Relaxed structures: Co7Ni2Cu

The amount of Pd in Co7Ni2Cu was varied, by putting it in place of one Ni atom (site 2 of 2) in cells of 40 and 20 atoms. In each cell the atoms and the lattice relaxed.

Co7Ni2Cu (P3m1), spin-polarized, relaxed in r2SCAN+rVV10:
{"group": "P3m1", "cell": {"a": 2.463, "c": 20.213}, "sites": [["Co", "1b", "1/3", "2/3", 0.252], ["Co", "1b", "1/3", "2/3", 0.6482], ["Co", "1b", "1/3", "2/3", 0.8488], ["Co", "1c", "2/3", "1/3", 0.1539], ["Co", "1c", "2/3", "1/3", 0.3517], ["Co", "1c", "2/3", "1/3", 0.5514], ["Co", "1c", "2/3", "1/3", 0.945], ["Cu", "1b", "1/3", "2/3", 0.0495], ["Ni", "1b", "1/3", "2/3", 0.4511], ["Ni", "1c", "2/3", "1/3", 0.7484]]}

Pd substituting for Ni (site 2 of 2) in Co7Ni2Cu (P3m1), 12.5% Pd, spin-polarized, relaxed in r2SCAN:
{"group": "P3m1", "cell": {"a": 4.963, "c": 20.368}, "sites": [["Co", "1a", 0, 0, 0.1546], ["Co", "1a", 0, 0, 0.3511], ["Co", "1a", 0, 0, 0.5497], ["Co", "1a", 0, 0, 0.9466], ["Co", "1b", "1/3", "2/3", 0.252], ["Co", "1b", "1/3", "2/3", 0.6473], ["Co", "1b", "1/3", "2/3", 0.8498], ["Co", "3d", 0.001, 0.5005, 0.9467], ["Co", "3d", 0.001, 0.5005, 0.5496], ["Co", "3d", 0.3332, 0.1666, 0.252], ["Co", "3d", 0.3374, 0.1687, 0.6451], ["Co", "3d", 0.3375, 0.1688, 0.8518], ["Co", "3d", 0.5, 0, 0.3511], ["Co", "3d", 0.5, 0.0001, 0.1547], ["Cu", "1b", "1/3", "2/3", 0.0509], ["Cu", "3d", 0.3333, 0.1667, 0.0507], ["Ni", "1b", "1/3", "2/3", 0.4497], ["Ni", "3d", 0.3334, 0.1667, 0.4498], ["Ni", "3d", 0.5007, 0.0015, 0.7484], ["Pd", "1a", 0, 0, 0.7484]]}

Pd substituting for Ni (site 2 of 2) in Co7Ni2Cu (P3m1), 12.5% Pd, spin-polarized, relaxed in PBEsol:
{"group": "P3m1", "cell": {"a": 4.938, "c": 20.097}, "sites": [["Co", "1a", 0, 0, 0.155], ["Co", "1a", 0, 0, 0.3505], ["Co", "1a", 0, 0, 0.5493], ["Co", "1a", 0, 0, 0.9471], ["Co", "1b", "1/3", "2/3", 0.2519], ["Co", "1b", "1/3", "2/3", 0.6472], ["Co", "1b", "1/3", "2/3", 0.85], ["Co", "3d", 0.0011, 0.5006, 0.5491], ["Co", "3d", 0.0012, 0.5006, 0.9473], ["Co", "3d", 0.3333, 0.1666, 0.2519], ["Co", "3d", 0.338, 0.169, 0.852], ["Co", "3d", 0.338, 0.169, 0.6451], ["Co", "3d", 0.5, 0, 0.3504], ["Co", "3d", 0.5, 0.0001, 0.155], ["Cu", "1b", "1/3", "2/3", 0.0513], ["Cu", "3d", 0.3333, 0.1667, 0.0512], ["Ni", "1b", "1/3", "2/3", 0.4494], ["Ni", "3d", 0.3334, 0.1667, 0.4495], ["Ni", "3d", 0.5006, 0.0012, 0.7485], ["Pd", "1a", 0, 0, 0.7485]]}

Pd substituting for Ni (site 2 of 2) in Co7Ni2Cu (P3m1), 12.5% Pd, spin-polarized, relaxed in r2SCAN+rVV10:
{"group": "P3m1", "cell": {"a": 4.947, "c": 20.289}, "sites": [["Co", "1a", 0, 0, 0.1545], ["Co", "1a", 0, 0, 0.3511], ["Co", "1a", 0, 0, 0.5497], ["Co", "1a", 0, 0, 0.9467], ["Co", "1b", "1/3", "2/3", 0.2519], ["Co", "1b", "1/3", "2/3", 0.6474], ["Co", "1b", "1/3", "2/3", 0.8497], ["Co", "3d", 0.001, 0.5005, 0.5496], ["Co", "3d", 0.001, 0.5005, 0.9468], ["Co", "3d", 0.3333, 0.1666, 0.252], ["Co", "3d", 0.3374, 0.1687, 0.6452], ["Co", "3d", 0.3375, 0.1687, 0.8518], ["Co", "3d", 0.5, 0, 0.3511], ["Co", "3d", 0.5, 0.0001, 0.1545], ["Cu", "1b", "1/3", "2/3", 0.0509], ["Cu", "3d", 0.3333, 0.1667, 0.0507], ["Ni", "1b", "1/3", "2/3", 0.4497], ["Ni", "3d", 0.3334, 0.1667, 0.4498], ["Ni", "3d", 0.5007, 0.0015, 0.7484], ["Pd", "1a", 0, 0, 0.7485]]}

Pd substituting for Ni (site 2 of 2) in Co7Ni2Cu (P3m1), 25% Pd, spin-polarized, relaxed in r2SCAN:
20
Lattice="2.4964 0 0 -1.2482 2.162 0 0 0 40.7856" pbc="T T T"
Cu 0 1.441 0.945
Co 1.248 0.721 3.055
Co 0 1.441 5.03
Co 1.248 0.721 7.036
Ni 0 1.441 9.041
Co 1.248 0.721 11.07
Co 0 1.441 13.016
Pd 1.248 0.721 15.261
Co 0 1.441 17.509
Co 1.248 0.721 19.444
Cu 0 1.441 21.56
Co 1.248 0.721 23.67
Co 0 1.441 25.644
Co 1.248 0.721 27.653
Ni 0 1.441 29.656
Co 1.248 0.721 31.683
Co 0 1.441 33.631
Ni 1.248 0.721 35.653
Co 0 1.441 37.68
Co 1.248 0.721 39.617

Pd substituting for Ni (site 2 of 2) in Co7Ni2Cu (P3m1), 25% Pd, spin-polarized, relaxed in PBEsol:
20
Lattice="2.4853 0 0 -1.2427 2.1523 0 0 0 40.2284" pbc="T T T"
Cu 0 1.435 0.939
Co 1.243 0.717 3.017
Co 0 1.435 4.956
Co 1.243 0.717 6.928
Ni 0 1.435 8.912
Co 1.243 0.717 10.909
Co 0 1.435 12.833
Pd 1.243 0.717 15.056
Co 0 1.435 17.28
Co 1.243 0.717 19.19
Cu 0 1.435 21.273
Co 1.243 0.717 23.351
Co 0 1.435 25.291
Co 1.243 0.717 27.263
Ni 0 1.435 29.245
Co 1.243 0.717 31.241
Co 0 1.435 33.175
Ni 1.243 0.717 35.171
Co 0 1.435 37.168
Co 1.243 0.717 39.086

Pd substituting for Ni (site 2 of 2) in Co7Ni2Cu (P3m1), 25% Pd, spin-polarized, relaxed in r2SCAN+rVV10:
20
Lattice="2.4883 0 0 -1.2442 2.155 0 0 0 40.6266" pbc="T T T"
Cu 0 1.437 0.942
Co 1.244 0.718 3.041
Co 0 1.437 5.01
Co 1.244 0.718 7.01
Ni 0 1.437 9.008
Co 1.244 0.718 11.028
Co 0 1.437 12.969
Pd 1.244 0.718 15.203
Co 0 1.437 17.44
Co 1.244 0.718 19.37
Cu 0 1.437 21.473
Co 1.244 0.718 23.573
Co 0 1.437 25.541
Co 1.244 0.718 27.543
Ni 0 1.437 29.539
Co 1.244 0.718 31.558
Co 0 1.437 33.501
Ni 1.244 0.718 35.516
Co 0 1.437 37.535
Co 1.244 0.718 39.467
